Relaxed structures: Cu2TeSe3

In Cu2TeSe3, one Se atom in 18 (site 2 of 3) was replaced by S or As. All runs used one cell of 36 atoms, in which the atoms and the lattice relaxed.

Cu2TeSe3 (Cc), relaxed in PBEsol:
{"group": "Cc", "cell": {"a": 6.731, "b": 11.425, "c": 7.454, "beta": 111.9}, "sites": [["Cu", "4a", 0.051, 0.2646, 0.5317], ["Cu", "4a", 0.4943, 0.4387, 0.4918], ["Se", "4a", 0.3633, 0.0579, 0.0402], ["Se", "4a", 0.4041, 0.3963, 0.1478], ["Se", "4a", 0.4248, 0.2886, 0.6919], ["Te", "4a", 0.4904, 0.1402, 0.4528]]}

Cu2TeSe3 (Cc), relaxed in HSE06:
{"group": "Cc", "cell": {"a": 6.808, "b": 11.566, "c": 7.744, "beta": 111.29}, "sites": [["Cu", "4a", 0.0411, 0.2685, 0.5112], ["Cu", "4a", 0.4934, 0.4446, 0.4895], ["Se", "4a", 0.3712, 0.052, 0.056], ["Se", "4a", 0.3996, 0.3926, 0.1478], ["Se", "4a", 0.4189, 0.2854, 0.6776], ["Te", "4a", 0.0038, 0.3647, 0.9741]]}

S substituting for Se (site 2 of 3) in Cu2TeSe3 (Cc), 1 in 18, relaxed in r2SCAN:
36
Lattice="-0.8729 -5.7674 -7.1514 -0.8694 5.7641 -7.1488 10.1232 5.7688 0.104" pbc="T T T"
Se 1.414 3.299 -11.94
Se 8.178 6.948 -11.796
Se 1.423 -0.706 -10.958
Se 4.772 5.063 -10.933
Cu 3.483 2.999 -10.76
Cu 7.137 5.097 -10.652
Te 0.227 1.502 -10.501
Se 0.182 -3.283 -8.418
Se 3.518 2.482 -8.354
Se 6.961 8.246 -8.357
S 0.189 4.571 -8.259
Se 3.553 -1.193 -8.208
Se 6.903 4.576 -8.209
Se 0.151 0.692 -7.393
Se 3.495 6.463 -7.367
Cu -0.831 -5.19 -7.26
Se 6.918 0.706 -7.343
Cu 2.231 -2.982 -7.193
Cu 5.605 2.77 -7.203
Cu 9.072 8.631 -7.234
Cu 2.51 0.651 -7.055
Cu 5.871 6.445 -7.08
Te 5.768 -1.523 -6.869
Te 2.273 4.264 -6.933
Te 9.1 4.247 -6.827
Se 5.678 3.285 -4.801
Se 9.068 9.066 -4.785
Se 2.276 1.16 -4.612
Se 5.659 6.972 -4.628
Se 9.028 5.066 -3.753
Cu 0.991 3.01 -3.663
Cu 7.743 2.981 -3.607
Cu 4.656 5.094 -3.498
Cu 1.253 -0.686 -3.382
Te 4.499 1.53 -3.298
Te 7.888 7.292 -3.301

S substituting for Se (site 2 of 3) in Cu2TeSe3 (Cc), 1 in 18, relaxed in PBEsol:
36
Lattice="-0.7167 -5.7067 -6.9005 -0.7097 5.6939 -6.8908 10.0582 5.7064 -0.1116" pbc="T T T"
Se 1.591 3.312 -11.658
Se 8.346 6.87 -11.536
Se 4.971 5.026 -10.678
Se 1.637 -0.664 -10.644
Cu 3.678 3.006 -10.597
Cu 7.325 5.006 -10.411
Te 7.248 1.601 -10.138
Te 0.499 1.576 -10.041
Se 7.061 8.113 -8.309
Se 0.289 -3.293 -8.225
Se 3.627 2.388 -8.25
Se 3.689 -1.193 -7.963
Se 7.014 4.52 -8.031
S 0.374 4.503 -7.916
Cu 9.185 8.476 -7.297
Se 0.313 0.644 -7.173
Se 7.048 0.662 -7.237
Cu 5.727 2.674 -7.208
Se 3.638 6.369 -7.213
Cu 2.355 -2.996 -7.115
Cu -0.643 -5.139 -6.941
Cu 5.999 6.408 -6.935
Cu 2.656 0.661 -6.831
Te 5.95 -1.602 -6.65
Te 9.253 4.108 -6.665
Te 2.512 4.113 -6.635
Se 5.676 3.294 -4.86
Se 9.052 9.001 -4.902
Se 2.341 1.153 -4.452
Se 5.702 6.895 -4.546
Cu 7.756 3.006 -3.768
Se 9.047 5.046 -3.824
Cu 1.059 3.027 -3.672
Cu 4.704 5.007 -3.44
Cu 1.323 -0.702 -3.251
Te 4.61 1.607 -3.176

S substituting for Se (site 2 of 3) in Cu2TeSe3 (Cc), 1 in 18, relaxed in HSE06:
36
Lattice="-0.7246 -5.7748 -7.2073 -0.7206 5.7652 -7.1997 10.1741 5.7734 -0.1092" pbc="T T T"
Se 1.623 3.306 -12.083
Se 8.477 6.999 -12.028
Se 5.021 5.154 -11.273
Se 1.646 -0.609 -11.22
Cu 3.743 3.087 -10.921
Cu 7.408 5.134 -10.864
Te 0.488 1.544 -10.64
Se 7.122 8.247 -8.575
Se 0.314 -3.287 -8.497
Se 3.658 2.466 -8.512
Se 7.125 4.53 -8.381
Se 3.761 -1.238 -8.309
S 0.397 4.519 -8.271
Se 7.104 0.615 -7.683
Se 0.304 0.591 -7.6
Se 3.655 6.364 -7.648
Cu 9.277 8.53 -7.457
Cu 5.79 2.681 -7.365
Cu -0.665 -5.222 -7.268
Cu 2.412 -3.08 -7.288
Cu 6.062 6.41 -7.222
Te 5.987 -1.559 -7.095
Cu 2.682 0.608 -7.108
Te 2.485 4.214 -7.078
Te 9.328 4.208 -7.119
Se 5.745 3.293 -4.955
Se 9.161 9.072 -5.007
Se 5.796 7.013 -4.746
Se 2.401 1.205 -4.646
Se 9.152 5.165 -4.097
Cu 7.865 3.086 -3.786
Cu 1.083 3.104 -3.691
Cu 4.758 5.133 -3.567
Te 4.633 1.559 -3.456
Te 8.021 7.333 -3.531
Cu 1.344 -0.653 -3.385

As substituting for Se (site 2 of 3) in Cu2TeSe3 (Cc), 1 in 18, relaxed in r2SCAN:
36
Lattice="-0.81 -5.7611 -7.1732 -0.8189 5.731 -7.1482 10.1725 5.7378 0.0257" pbc="T T T"
Se 1.533 3.236 -12.066
Se 8.292 6.917 -11.755
Se 1.466 -0.738 -11.058
Se 4.896 5.018 -10.986
Cu 3.591 2.958 -10.844
Cu 7.261 5.041 -10.654
Te 0.381 1.516 -10.493
Se 0.242 -3.402 -8.437
Se 3.666 2.464 -8.45
Se 7.033 8.25 -8.386
Se 3.579 -1.19 -8.303
As 0.209 4.57 -8.322
Se 7.048 4.528 -8.219
Se 0.188 0.778 -7.459
Se 7.002 0.651 -7.381
Se 3.66 6.434 -7.431
Cu 2.336 -3.049 -7.328
Cu 5.732 2.716 -7.26
Cu 2.549 0.693 -7.189
Cu 9.128 8.608 -7.207
Cu -0.779 -5.181 -7.077
Cu 6.018 6.405 -7.119
Te 2.406 4.226 -6.982
Te 5.783 -1.535 -6.917
Te 9.303 4.199 -6.943
Se 5.745 3.252 -4.852
Se 9.107 8.999 -4.778
Se 2.324 1.15 -4.714
Se 5.702 6.91 -4.685
Se 9.109 5.06 -3.907
Cu 1.042 2.942 -3.669
Cu 7.815 3.025 -3.65
Cu 4.643 5.038 -3.58
Cu 1.355 -0.737 -3.506
Te 4.536 1.503 -3.363
Te 7.911 7.221 -3.311

As substituting for Se (site 2 of 3) in Cu2TeSe3 (Cc), 1 in 18, relaxed in PBEsol:
36
Lattice="-0.6573 -5.6666 -6.9156 -0.6808 5.6759 -6.9209 10.1094 5.6506 -0.1902" pbc="T T T"
Se 1.733 3.263 -11.814
Se 8.49 6.869 -11.5
Se 1.674 -0.676 -10.752
Cu 3.806 3.012 -10.695
Se 5.11 5.025 -10.745
Cu 7.46 5.005 -10.419
Te 7.336 1.543 -10.186
Te 0.687 1.637 -10.04
Se 7.058 8.118 -8.359
Se 3.771 2.425 -8.344
Se 0.362 -3.431 -8.242
Se 3.676 -1.153 -8.074
As 0.326 4.504 -8.053
Se 7.172 4.468 -8.058
Se 7.106 0.606 -7.32
Cu 5.855 2.635 -7.255
Se 3.782 6.319 -7.286
Cu 2.469 -3.052 -7.245
Se 0.307 0.788 -7.226
Cu 9.127 8.454 -7.249
Cu 2.662 0.742 -6.991
Cu 6.136 6.338 -6.982
Cu 9.464 0.549 -6.946
Te 5.909 -1.585 -6.68
Te 2.554 4.097 -6.72
Te -0.639 -1.6 -6.637
Se 5.773 3.252 -4.907
Se 9.1 8.943 -4.889
Se 2.395 1.16 -4.581
Se 5.739 6.822 -4.617
Se 9.138 5.019 -4.001
Cu 7.844 3.025 -3.797
Cu 1.099 2.949 -3.661
Cu 4.683 4.942 -3.542
Cu 1.419 -0.739 -3.439
Te 4.641 1.596 -3.243

As substituting for Se (site 2 of 3) in Cu2TeSe3 (Cc), 1 in 18, relaxed in HSE06:
36
Lattice="-0.6599 -5.7296 -7.2302 -0.6719 5.7078 -7.211 10.2472 5.7082 -0.1969" pbc="T T T"
Se 1.758 3.231 -12.218
Se 8.632 6.937 -12.037
Se 1.706 -0.65 -11.321
Se 5.169 5.089 -11.324
Cu 3.854 3.046 -11
Cu 7.556 5.083 -10.865
Te 0.639 1.546 -10.668
Se 3.823 2.455 -8.604
Se 7.216 8.193 -8.611
Se 0.37 -3.417 -8.494
Se 3.801 -1.239 -8.43
As 0.417 4.514 -8.423
Se 7.303 4.455 -8.414
Se 7.179 0.566 -7.731
Se 0.324 0.698 -7.662
Se 3.844 6.316 -7.688
Cu 9.36 8.554 -7.456
Cu 2.52 -3.115 -7.423
Cu 5.924 2.637 -7.411
Cu 9.583 0.453 -7.307
Cu 2.714 0.649 -7.309
Cu 6.224 6.32 -7.262
Te 6 -1.573 -7.155
Te 9.548 4.152 -7.236
Te 2.636 4.171 -7.119
Se 5.843 3.246 -5.004
Se 9.237 8.981 -5.008
Se 2.466 1.195 -4.775
Se 5.874 6.938 -4.811
Se 9.245 5.112 -4.246
Cu 7.956 3.085 -3.816
Cu 1.141 2.997 -3.682
Cu 4.755 5.073 -3.686
Te 8.089 7.23 -3.562
Cu 1.453 -0.686 -3.543
Te 4.675 1.53 -3.531
